Computed properties of Cs3CuO (P63/mmc)

The starting structure is that of Cs3AuO (P6_3/mmc), with Au replaced by Cu.

We optimised the atoms and lattice with plane-wave PBEsol in VASP, keeping the symmetry. We then ran the hybrid HSE06 (VASP) and r2SCAN (VASP) on the result. For comparison we relaxed it with the machine-learned potential SevenNet-l3i5.

The crystal is hexagonal (P63/mmc). Its primitive cell in extended XYZ format, in Å:
10
Lattice="7.8191 0 0 -3.9096 6.7716 0 0 0 7.0443" pbc="T T T"
O 0 0 0
O 0 0 3.522
Cu 3.91 2.257 1.761
Cu 0 4.514 5.283
Cs 0 2.153 1.761
Cs 5.955 1.076 5.283
Cs 1.864 1.076 5.283
Cs 2.045 5.695 1.761
Cs -2.045 5.695 1.761
Cs 3.91 4.619 5.283

At 0 K, PBEsol finds a vibration that is very soft or unstable, though local-orbital PBE+D3(BJ) in the program CP2K finds no imaginary vibration at the zone centre.

Property | Method and value
Band gap (eV) | PBEsol gives 1.53, HSE06 gives 2.43, r2SCAN gives 1.80
Formation energy (eV/atom) | PBEsol gives −0.446, SevenNet-l3i5 gives −0.354
Volume per atom (Å³) | PBEsol gives 37.30, SevenNet-l3i5 gives 39.52
Harmonic-mean electron mass (m_e) | r2SCAN gives 0.558
Mean electronic permittivity | PBEsol gives 5.33

In PBEsol the gap is nearly direct; the valence edge is mainly O p.

Computing times, on virtual CPUs of a shared server
Method | k-points | One run
PBEsol (VASP) | 4×4×4 | 4.1 min on 1 CPU
r2SCAN (VASP) | 4×4×4 | 12 min on 2 CPUs
HSE06 (VASP) | 2×2×2 | 7.6 min on 2 CPUs
SevenNet-l3i5 | n/a | under 1 s on 1 CPU
One run is the wall time to compute the 10-atom cell from scratch, at fixed geometry with those k-points, plus any analysis of its bands, orbitals and charges, which differs between methods.